Relaxed structures: TiAuAl

In TiAuAl, a fraction x of the Al atoms was replaced by Tl. Every composition used one cell of 12 atoms with 4 of these sites, and the atoms and the lattice relaxed.

TiAuAl (F-43m), relaxed in HSE06 (our DFT code):
{"group": "F-43m", "cell": {"a": 6.054}, "sites": [["Al", "4b", 0, 0, 0.5], ["Au", "4c", 0.25, 0.25, 0.25], ["Ti", "4a", 0, 0, 0]]}

TiAuAl (F-43m), relaxed in PBEsol (our DFT code):
{"group": "F-43m", "cell": {"a": 6.039}, "sites": [["Al", "4b", 0, 0, 0.5], ["Au", "4c", 0.25, 0.25, 0.25], ["Ti", "4a", 0, 0, 0]]}

TiAuAl (F-43m), relaxed in r2SCAN+D3(BJ)-ATM (our DFT code):
{"group": "F-43m", "cell": {"a": 6.05}, "sites": [["Al", "4b", 0, 0, 0.5], ["Au", "4c", 0.25, 0.25, 0.25], ["Ti", "4a", 0, 0, 0]]}

TiAuAl (F-43m), relaxed in MS0 (VASP):
{"group": "F-43m", "cell": {"a": 6.051}, "sites": [["Al", "4b", 0, 0, 0.5], ["Au", "4c", 0.25, 0.25, 0.25], ["Ti", "4a", 0, 0, 0]]}

TiAuAl (F-43m), relaxed in HISS (our DFT code):
{"group": "F-43m", "cell": {"a": 6.038}, "sites": [["Al", "4b", 0, 0, 0.5], ["Au", "4c", 0.25, 0.25, 0.25], ["Ti", "4a", 0, 0, 0]]}

Ti4Au4Al3Tl (P-43m), relaxed in PBEsol (our DFT code):
{"group": "P-43m", "cell": {"a": 6.107}, "sites": [["Al", "3d", 0, 0, 0.5], ["Au", "4e", 0.2404, 0.2404, 0.2404], ["Ti", "1a", 0, 0, 0], ["Ti", "3c", 0, 0.5, 0.5], ["Tl", "1b", 0.5, 0.5, 0.5]]}

Ti4Au4Al3Tl (P-43m), relaxed in r2SCAN (our DFT code):
{"group": "P-43m", "cell": {"a": 6.138}, "sites": [["Al", "3d", 0, 0, 0.5], ["Au", "4e", 0.2402, 0.2402, 0.2402], ["Ti", "1a", 0, 0, 0], ["Ti", "3c", 0, 0.5, 0.5], ["Tl", "1b", 0.5, 0.5, 0.5]]}

Ti4Au4Al3Tl (P-43m), relaxed in HISS (our DFT code):
{"group": "P-43m", "cell": {"a": 6.105}, "sites": [["Al", "3d", 0, 0, 0.5], ["Au", "4e", 0.2409, 0.2409, 0.2409], ["Ti", "1a", 0, 0, 0], ["Ti", "3c", 0, 0.5, 0.5], ["Tl", "1b", 0.5, 0.5, 0.5]]}

Ti2Au2AlTl (P-4m2), relaxed in PBEsol (our DFT code):
{"group": "P-4m2", "cell": {"a": 4.359, "c": 6.192}, "sites": [["Al", "1d", 0, 0, 0.5], ["Au", "2g", 0, 0.5, 0.728], ["Ti", "1a", 0, 0, 0], ["Ti", "1c", 0.5, 0.5, 0.5], ["Tl", "1b", 0.5, 0.5, 0]]}

Ti2Au2AlTl (P-4m2), relaxed in r2SCAN (our DFT code):
{"group": "P-4m2", "cell": {"a": 4.383, "c": 6.229}, "sites": [["Al", "1d", 0, 0, 0.5], ["Au", "2g", 0, 0.5, 0.7274], ["Ti", "1a", 0, 0, 0], ["Ti", "1c", 0.5, 0.5, 0.5], ["Tl", "1b", 0.5, 0.5, 0]]}

Ti2Au2AlTl (P-4m2), relaxed in r2SCAN+D3(BJ)-ATM (our DFT code):
{"group": "P-4m2", "cell": {"a": 4.369, "c": 6.21}, "sites": [["Al", "1d", 0, 0, 0.5], ["Au", "2g", 0, 0.5, 0.7275], ["Ti", "1a", 0, 0, 0], ["Ti", "1c", 0.5, 0.5, 0.5], ["Tl", "1b", 0.5, 0.5, 0]]}

Ti2Au2AlTl (P-4m2), relaxed in MS0 (VASP):
{"group": "P-4m2", "cell": {"a": 4.363, "c": 6.198}, "sites": [["Al", "1d", 0, 0, 0.5], ["Au", "2g", 0, 0.5, 0.7289], ["Ti", "1a", 0, 0, 0], ["Ti", "1c", 0.5, 0.5, 0.5], ["Tl", "1b", 0.5, 0.5, 0]]}

Ti2Au2AlTl (P-4m2), relaxed in HISS (our DFT code):
{"group": "P-4m2", "cell": {"a": 4.359, "c": 6.188}, "sites": [["Al", "1d", 0, 0, 0.5], ["Au", "2g", 0, 0.5, 0.7293], ["Ti", "1a", 0, 0, 0], ["Ti", "1c", 0.5, 0.5, 0.5], ["Tl", "1b", 0.5, 0.5, 0]]}

Ti4Au4AlTl3 (P-43m), relaxed in PBEsol (our DFT code):
{"group": "P-43m", "cell": {"a": 6.243}, "sites": [["Al", "1b", 0.5, 0.5, 0.5], ["Au", "4e", 0.2631, 0.2631, 0.2631], ["Ti", "1a", 0, 0, 0], ["Ti", "3c", 0, 0.5, 0.5], ["Tl", "3d", 0, 0, 0.5]]}

Ti4Au4AlTl3 (P-43m), relaxed in r2SCAN (our DFT code):
{"group": "P-43m", "cell": {"a": 6.28}, "sites": [["Al", "1b", 0.5, 0.5, 0.5], ["Au", "4e", 0.2635, 0.2635, 0.2635], ["Ti", "1a", 0, 0, 0], ["Ti", "3c", 0, 0.5, 0.5], ["Tl", "3d", 0, 0, 0.5]]}

Ti4Au4AlTl3 (P-43m), relaxed in HISS (our DFT code):
{"group": "P-43m", "cell": {"a": 6.24}, "sites": [["Al", "1b", 0.5, 0.5, 0.5], ["Au", "4e", 0.2623, 0.2623, 0.2623], ["Ti", "1a", 0, 0, 0], ["Ti", "3c", 0, 0.5, 0.5], ["Tl", "3d", 0, 0, 0.5]]}

TiAuTl (F-43m), relaxed in HSE06 (our DFT code):
{"group": "F-43m", "cell": {"a": 6.335}, "sites": [["Au", "4c", 0.25, 0.25, 0.25], ["Ti", "4a", 0, 0, 0], ["Tl", "4b", 0, 0, 0.5]]}

TiAuTl (F-43m), relaxed in PBEsol (our DFT code):
{"group": "F-43m", "cell": {"a": 6.315}, "sites": [["Au", "4c", 0.25, 0.25, 0.25], ["Ti", "4a", 0, 0, 0], ["Tl", "4b", 0, 0, 0.5]]}

TiAuTl (F-43m), relaxed in r2SCAN (our DFT code):
{"group": "F-43m", "cell": {"a": 6.355}, "sites": [["Au", "4c", 0.25, 0.25, 0.25], ["Ti", "4a", 0, 0, 0], ["Tl", "4b", 0, 0, 0.5]]}

TiAuTl (F-43m), relaxed in r2SCAN+D3(BJ)-ATM (our DFT code):
{"group": "F-43m", "cell": {"a": 6.335}, "sites": [["Au", "4c", 0.25, 0.25, 0.25], ["Ti", "4a", 0, 0, 0], ["Tl", "4b", 0, 0, 0.5]]}

TiAuTl (F-43m), relaxed in MS0 (VASP):
{"group": "F-43m", "cell": {"a": 6.311}, "sites": [["Au", "4c", 0.25, 0.25, 0.25], ["Ti", "4a", 0, 0, 0], ["Tl", "4b", 0, 0, 0.5]]}

TiAuTl (F-43m), relaxed in HISS (our DFT code):
{"group": "F-43m", "cell": {"a": 6.312}, "sites": [["Au", "4c", 0.25, 0.25, 0.25], ["Ti", "4a", 0, 0, 0], ["Tl", "4b", 0, 0, 0.5]]}
